Relaxed structures: Th2NSbO

Films of Th2NSbO with (100) faces were cut to different thicknesses. Each has the bulk's composition, and bare surfaces. The in-plane lattice was held at the bulk's, and all atoms relaxed.

The (100) surface of Th2NSbO (I-4m2), 6.0 Å film, relaxed in PBEsol:
15
Lattice="4.0138 0 0 0 12.7181 0 0 0 17.0135" pbc="T T F"
O 0 2.878 6.48
N 0 9.823 6.529
Th 2.007 10.776 6.499
Th 2.007 1.898 6.598
Sb 2.007 6.366 7.078
Sb 0 0.005 8.507
N 2.007 3.009 8.507
Th 0 4.242 8.507
Th 0 8.538 8.507
O 2.007 9.748 8.507
Sb 2.007 6.366 9.936
Th 2.007 1.898 10.416
O 0 2.878 10.534
N 0 9.823 10.484
Th 2.007 10.776 10.515

The (100) surface of Th2NSbO (I-4m2), 8.0 Å film, relaxed in PBEsol:
20
Lattice="4.0138 0 0 0 12.7181 0 0 0 19.0203" pbc="T T F"
N 0 9.732 6.428
Th 2.007 10.685 6.439
O 0 3.041 6.699
Th 2.007 2.088 6.824
Sb 2.007 6.24 6.803
Th 0 8.321 8.251
Sb 0 12.686 8.264
O 2.007 9.554 8.355
Th 0 4.438 8.627
N 2.007 3.165 8.694
N 0 9.524 10.326
Th 2.007 10.797 10.393
O 0 3.195 10.665
Th 2.007 1.962 10.769
Sb 2.007 6.327 10.756
Th 0 8.447 12.196
Sb 0 12.599 12.217
O 2.007 9.4 12.321
N 2.007 3.373 12.592
Th 0 4.326 12.581

The (100) surface of Th2NSbO (I-4m2), 10.0 Å film, relaxed in PBEsol:
25
Lattice="4.0138 0 0 0 12.7181 0 0 0 21.0271" pbc="T T F"
O 0 2.964 6.52
Th 2.007 10.687 6.511
N 0 9.729 6.557
Th 2.007 1.972 6.652
Sb 2.007 6.367 7.181
Sb 0 0 8.376
N 2.007 3.07 8.535
Th 0 4.323 8.52
Th 0 8.439 8.501
O 2.007 9.674 8.525
Th 2.007 1.852 10.514
O 0 3.055 10.514
Sb 2.007 6.353 10.514
N 0 9.685 10.514
Th 2.007 10.864 10.514
N 2.007 3.07 12.492
Th 0 4.323 12.507
Th 0 8.439 12.526
O 2.007 9.674 12.502
Sb 0 0 12.651
Sb 2.007 6.367 13.847
Th 2.007 1.972 14.375
O 0 2.964 14.507
N 0 9.729 14.47
Th 2.007 10.687 14.516

The (100) surface of Th2NSbO (I-4m2), 12.0 Å film, relaxed in PBEsol:
30
Lattice="4.0138 0 0 0 12.7181 0 0 0 23.0338" pbc="T T F"
N 0 9.701 6.542
Th 2.007 10.623 6.495
O 0 3.013 6.622
Sb 2.007 6.309 6.669
Th 2.007 2.062 6.75
Sb 0 12.699 8.306
Th 0 8.308 8.392
Th 0 4.445 8.547
O 2.007 9.552 8.462
N 2.007 3.172 8.607
N 0 9.575 10.455
Th 2.007 10.774 10.46
Th 2.007 1.978 10.649
O 0 3.181 10.588
Sb 2.007 6.355 10.609
Th 0 8.337 12.385
O 2.007 9.54 12.446
Sb 0 12.714 12.425
N 2.007 3.216 12.579
Th 0 4.415 12.574
N 0 9.531 14.426
Th 2.007 10.804 14.487
Th 2.007 1.949 14.642
O 0 3.193 14.572
Sb 2.007 6.34 14.728
Th 0 8.421 16.284
O 2.007 9.372 16.412
Sb 0 12.668 16.365
N 2.007 3.342 16.492
Th 0 4.264 16.539
